Relaxed structures: GaAl4P5

One point defect at a time was put into GaAl4P5: Al vacancy (site 3 of 4); Ga-on-Al antisite (site 3 of 4); P vacancy (site 2 of 5). The perfect cell has 30 atoms. Its lattice was held, and the atoms relaxed.

GaAl4P5 (Cm), relaxed in PBE (VASP):
{"group": "Cm", "cell": {"a": 6.744, "b": 3.893, "c": 16.049, "beta": 98.05}, "sites": [["Al", "2a", 0.1999, 0, 0.5999], ["Al", "2a", 0.3, 0.5, 0.4], ["Al", "2a", 0.4, 0, 0.2], ["Al", "2a", 0.5, 0.5, 0.9999], ["Ga", "2a", 0.1001, 0.5, 0.8001], ["P", "2a", 0.05, 0, 0.15], ["P", "2a", 0.1501, 0.5, 0.9504], ["P", "2a", 0.2499, 0, 0.7496], ["P", "2a", 0.35, 0.5, 0.5501], ["P", "2a", 0.45, 0, 0.35]]}

A neutral Al vacancy (site 3 of 4) in GaAl4P5 (Cm), 30-atom cell, spin-polarized, relaxed in PBE (VASP):
29
Lattice="5.84 -3.3718 0 5.84 3.3718 0 -1.9467 1.1239 15.8911" pbc="T T T"
Al 5.839 -3.367 0.009
Al 3.889 -0.002 0.009
Al 7.789 -0.002 0.005
P -0.002 0.007 2.396
P 3.886 -0.001 2.396
P 7.789 -0.001 2.393
Al 5.838 -1.105 3.225
Al 3.906 2.241 3.225
Al 7.769 2.24 3.225
P 5.839 -1.016 5.597
P 3.988 2.193 5.597
P 7.693 2.195 5.597
Al 1.947 1.125 6.319
Al 9.733 1.123 6.319
P 3.895 -2.248 8.714
P 1.948 1.123 8.714
P 5.842 1.123 8.793
Al 0.001 0.012 9.491
Al 3.883 -0.007 9.491
Al 7.801 -0.008 9.492
P 3.898 0.002 11.894
P 7.785 0.001 11.895
P 5.841 3.366 11.894
Ga 5.842 -1.123 12.701
Ga 3.897 2.246 12.706
Ga 7.787 2.246 12.701
P 1.947 -1.123 15.094
P 5.839 -1.125 15.094
P 3.891 2.249 15.102

A neutral Ga-on-Al antisite (site 3 of 4) in GaAl4P5 (Cm), 30-atom cell, relaxed in PBE (VASP):
30
Lattice="5.84 -3.3718 0 5.84 3.3718 0 -1.9467 1.1239 15.8911" pbc="T T T"
Al 0 0 -0.002
Al 3.894 0 -0.002
P 0 0 2.384
P 3.894 0 2.384
P 7.787 0 2.384
Al 1.946 -1.124 3.177
Al 5.84 -1.124 3.177
Al 3.894 2.248 3.177
P 1.951 -1.121 5.56
P 5.84 -1.129 5.56
P 3.889 2.251 5.56
Al 3.893 -2.248 6.357
Al 1.946 1.124 6.357
Ga 5.84 1.124 6.357
P 3.893 -2.248 8.741
P 1.947 1.124 8.741
P 5.84 1.124 8.748
Al 0 0.001 9.533
Al 3.893 0 9.533
Al 7.787 0 9.532
P 0 0 11.913
P 3.894 0 11.913
P 7.786 0 11.913
Ga 1.947 -1.124 12.715
Ga 5.84 -1.124 12.715
Ga 3.893 2.248 12.715
P 1.947 -1.124 15.103
P 5.84 -1.124 15.103
P 3.893 2.248 15.102
Al 5.84 1.124 15.889

A neutral P vacancy (site 2 of 5) in GaAl4P5 (Cm), 30-atom cell, spin-polarized, relaxed in PBE (VASP):
29
Lattice="5.84 -3.3718 0 5.84 3.3718 0 -1.9467 1.1239 15.8911" pbc="T T T"
P -0.006 0.003 2.371
P 3.9 0.004 2.358
P 7.787 -0.008 2.358
Al 1.951 -1.126 3.169
Al 5.84 -1.119 3.185
Al 3.889 2.245 3.185
P 1.958 -1.131 5.582
P 5.839 -1.107 5.593
P 3.878 2.241 5.593
Al 3.913 -2.259 6.405
Al 1.922 1.11 6.407
Al 5.84 1.153 6.407
P 3.922 -2.265 8.814
P 1.907 1.105 8.817
P 5.836 1.168 8.817
Al 3.889 0.002 9.557
Al 7.783 0.002 9.557
Al -0.008 0.005 9.781
P 3.896 0.001 11.915
P 7.787 -0.002 11.915
Ga 5.841 -1.283 12.598
Ga 1.833 -1.059 12.613
Ga 4.032 2.326 12.598
P 5.841 -1.154 15.027
P 1.926 -1.112 15.036
P 3.92 2.263 15.027
Al 3.89 -2.246 15.848
Al 1.956 1.129 15.839
Al 5.84 1.114 15.839
